Relaxed structures: WB

Biaxial strain was applied to WB in the (001) plane. Positive strain is tensile. The atoms and the rest of the lattice relaxed, so that the only stress is the imposed one.

WB (I41/amd), -1% biaxial strain in the (001) plane, relaxed in LDA:
{"group": "I4_1/amd", "origin": 2, "cell": {"a": 3.07, "c": 16.923}, "sites": [["B", "8e", 0, 0.25, 0.0308], ["W", "8e", 0, 0.25, 0.1781]]}

WB (I41/amd), -2% biaxial strain in the (001) plane, relaxed in LDA:
{"group": "I4_1/amd", "origin": 2, "cell": {"a": 3.039, "c": 17.087}, "sites": [["B", "8e", 0, 0.25, 0.0305], ["W", "8e", 0, 0.25, 0.1782]]}

WB (I41/amd), -3% biaxial strain in the (001) plane, relaxed in LDA:
{"group": "I4_1/amd", "origin": 2, "cell": {"a": 3.008, "c": 17.262}, "sites": [["B", "8e", 0, 0.25, 0.0301], ["W", "8e", 0, 0.25, 0.1783]]}

WB (I41/amd), -3% biaxial strain in the (001) plane, other dimensions held, relaxed in LDA:
{"group": "I4_1/amd", "origin": 2, "cell": {"a": 3.008, "c": 16.776}, "sites": [["B", "8e", 0, 0.25, 0.0307], ["W", "8e", 0, 0.25, 0.1779]]}
